Relaxed structures: Ga3B2P3Sb2

Biaxial strain was applied to Ga3B2P3Sb2 in the (0001) plane. Positive strain is tensile. Indices refer to the conventional cell of the ordered crystal (R3m). The atoms and the rest of the lattice relaxed, so that the only stress is the imposed one.

Ga3B2P3Sb2 (R3m), relaxed in HSE06:
{"group": "R3m", "cell": {"a": 3.789, "c": 47.178}, "sites": [["B", "3a", 0, 0, 0.0015], ["B", "3a", 0, 0, 0.3987], ["Ga", "3a", 0, 0, 0.1942], ["Ga", "3a", 0, 0, 0.6088], ["Ga", "3a", 0, 0, 0.7941], ["P", "3a", 0, 0, 0.1449], ["P", "3a", 0, 0, 0.744], ["P", "3a", 0, 0, 0.9598], ["Sb", "3a", 0, 0, 0.3506], ["Sb", "3a", 0, 0, 0.5533]]}

Ga3B2P3Sb2 (R3m), -0.5% biaxial strain in the (0001) plane, relaxed in r2SCAN:
{"group": "R3m", "cell": {"a": 3.774, "c": 47.252}, "sites": [["B", "3a", 0, 0, 0.601], ["B", "3a", 0, 0, 0.9986], ["Ga", "3a", 0, 0, 0.206], ["Ga", "3a", 0, 0, 0.3911], ["Ga", "3a", 0, 0, 0.8061], ["P", "3a", 0, 0, 0.0403], ["P", "3a", 0, 0, 0.2558], ["P", "3a", 0, 0, 0.8551], ["Sb", "3a", 0, 0, 0.4467], ["Sb", "3a", 0, 0, 0.6492]]}

Ga3B2P3Sb2 (R3m), -0.5% biaxial strain in the (0001) plane, relaxed in PBEsol:
{"group": "R3m", "cell": {"a": 3.738, "c": 47.332}, "sites": [["B", "3a", 0, 0, 0.601], ["B", "3a", 0, 0, 0.9983], ["Ga", "3a", 0, 0, 0.2068], ["Ga", "3a", 0, 0, 0.3906], ["Ga", "3a", 0, 0, 0.8068], ["P", "3a", 0, 0, 0.0397], ["P", "3a", 0, 0, 0.2563], ["P", "3a", 0, 0, 0.8555], ["Sb", "3a", 0, 0, 0.446], ["Sb", "3a", 0, 0, 0.649]]}

Ga3B2P3Sb2 (R3m), -0.5% biaxial strain in the (0001) plane, relaxed in HSE06:
{"group": "R3m", "cell": {"a": 3.77, "c": 47.265}, "sites": [["B", "3a", 0, 0, 0.6013], ["B", "3a", 0, 0, 0.9985], ["Ga", "3a", 0, 0, 0.206], ["Ga", "3a", 0, 0, 0.3912], ["Ga", "3a", 0, 0, 0.8059], ["P", "3a", 0, 0, 0.0401], ["P", "3a", 0, 0, 0.256], ["P", "3a", 0, 0, 0.855], ["Sb", "3a", 0, 0, 0.4466], ["Sb", "3a", 0, 0, 0.6493]]}

Ga3B2P3Sb2 (R3m), +0.5% biaxial strain in the (0001) plane, relaxed in r2SCAN:
{"group": "R3m", "cell": {"a": 3.812, "c": 47.075}, "sites": [["B", "3a", 0, 0, 0.601], ["B", "3a", 0, 0, 0.9987], ["Ga", "3a", 0, 0, 0.2057], ["Ga", "3a", 0, 0, 0.3912], ["Ga", "3a", 0, 0, 0.8058], ["P", "3a", 0, 0, 0.0405], ["P", "3a", 0, 0, 0.2557], ["P", "3a", 0, 0, 0.8551], ["Sb", "3a", 0, 0, 0.447], ["Sb", "3a", 0, 0, 0.6493]]}

Ga3B2P3Sb2 (R3m), +0.5% biaxial strain in the (0001) plane, relaxed in PBEsol:
{"group": "R3m", "cell": {"a": 3.776, "c": 47.068}, "sites": [["B", "3a", 0, 0, 0.0017], ["B", "3a", 0, 0, 0.3991], ["Ga", "3a", 0, 0, 0.1935], ["Ga", "3a", 0, 0, 0.6094], ["Ga", "3a", 0, 0, 0.7935], ["P", "3a", 0, 0, 0.1444], ["P", "3a", 0, 0, 0.7437], ["P", "3a", 0, 0, 0.9601], ["Sb", "3a", 0, 0, 0.3509], ["Sb", "3a", 0, 0, 0.5537]]}

Ga3B2P3Sb2 (R3m), +0.5% biaxial strain in the (0001) plane, relaxed in HSE06:
{"group": "R3m", "cell": {"a": 3.808, "c": 47.091}, "sites": [["B", "3a", 0, 0, 0.6013], ["B", "3a", 0, 0, 0.9985], ["Ga", "3a", 0, 0, 0.2058], ["Ga", "3a", 0, 0, 0.3912], ["Ga", "3a", 0, 0, 0.8057], ["P", "3a", 0, 0, 0.0403], ["P", "3a", 0, 0, 0.2559], ["P", "3a", 0, 0, 0.8551], ["Sb", "3a", 0, 0, 0.4468], ["Sb", "3a", 0, 0, 0.6494]]}

Ga3B2P3Sb2 (R3m), +1% biaxial strain in the (0001) plane, relaxed in r2SCAN:
{"group": "R3m", "cell": {"a": 3.831, "c": 46.987}, "sites": [["B", "3a", 0, 0, 0.0013], ["B", "3a", 0, 0, 0.399], ["Ga", "3a", 0, 0, 0.1943], ["Ga", "3a", 0, 0, 0.6088], ["Ga", "3a", 0, 0, 0.7945], ["P", "3a", 0, 0, 0.1449], ["P", "3a", 0, 0, 0.7444], ["P", "3a", 0, 0, 0.9594], ["Sb", "3a", 0, 0, 0.3506], ["Sb", "3a", 0, 0, 0.5529]]}

Ga3B2P3Sb2 (R3m), +1% biaxial strain in the (0001) plane, relaxed in PBEsol:
{"group": "R3m", "cell": {"a": 3.795, "c": 46.956}, "sites": [["B", "3a", 0, 0, 0.0017], ["B", "3a", 0, 0, 0.3991], ["Ga", "3a", 0, 0, 0.1936], ["Ga", "3a", 0, 0, 0.6094], ["Ga", "3a", 0, 0, 0.7936], ["P", "3a", 0, 0, 0.1444], ["P", "3a", 0, 0, 0.7437], ["P", "3a", 0, 0, 0.96], ["Sb", "3a", 0, 0, 0.3508], ["Sb", "3a", 0, 0, 0.5535]]}

Ga3B2P3Sb2 (R3m), +1% biaxial strain in the (0001) plane, relaxed in HSE06:
{"group": "R3m", "cell": {"a": 3.827, "c": 47.005}, "sites": [["B", "3a", 0, 0, 0.6013], ["B", "3a", 0, 0, 0.9985], ["Ga", "3a", 0, 0, 0.2056], ["Ga", "3a", 0, 0, 0.3912], ["Ga", "3a", 0, 0, 0.8055], ["P", "3a", 0, 0, 0.0404], ["P", "3a", 0, 0, 0.2559], ["P", "3a", 0, 0, 0.8551], ["Sb", "3a", 0, 0, 0.447], ["Sb", "3a", 0, 0, 0.6495]]}

Ga3B2P3Sb2 (R3m), +1% biaxial strain in the (0001) plane, other dimensions held, relaxed in r2SCAN:
{"group": "R3m", "cell": {"a": 3.831, "c": 47.157}, "sites": [["B", "3a", 0, 0, 0.0013], ["B", "3a", 0, 0, 0.3989], ["Ga", "3a", 0, 0, 0.1943], ["Ga", "3a", 0, 0, 0.6088], ["Ga", "3a", 0, 0, 0.7944], ["P", "3a", 0, 0, 0.1449], ["P", "3a", 0, 0, 0.7444], ["P", "3a", 0, 0, 0.9594], ["Sb", "3a", 0, 0, 0.3506], ["Sb", "3a", 0, 0, 0.5529]]}

Ga3B2P3Sb2 (R3m), +1% biaxial strain in the (0001) plane, other dimensions held, relaxed in PBEsol:
{"group": "R3m", "cell": {"a": 3.795, "c": 47.201}, "sites": [["B", "3a", 0, 0, 0.0017], ["B", "3a", 0, 0, 0.399], ["Ga", "3a", 0, 0, 0.1936], ["Ga", "3a", 0, 0, 0.6094], ["Ga", "3a", 0, 0, 0.7936], ["P", "3a", 0, 0, 0.1445], ["P", "3a", 0, 0, 0.7437], ["P", "3a", 0, 0, 0.9601], ["Sb", "3a", 0, 0, 0.3509], ["Sb", "3a", 0, 0, 0.5536]]}

Ga3B2P3Sb2 (R3m), +1% biaxial strain in the (0001) plane, other dimensions held, relaxed in HSE06:
{"group": "R3m", "cell": {"a": 3.827, "c": 47.179}, "sites": [["B", "3a", 0, 0, 0.6013], ["B", "3a", 0, 0, 0.9986], ["Ga", "3a", 0, 0, 0.2057], ["Ga", "3a", 0, 0, 0.3912], ["Ga", "3a", 0, 0, 0.8056], ["P", "3a", 0, 0, 0.0404], ["P", "3a", 0, 0, 0.2559], ["P", "3a", 0, 0, 0.8551], ["Sb", "3a", 0, 0, 0.4469], ["Sb", "3a", 0, 0, 0.6494]]}
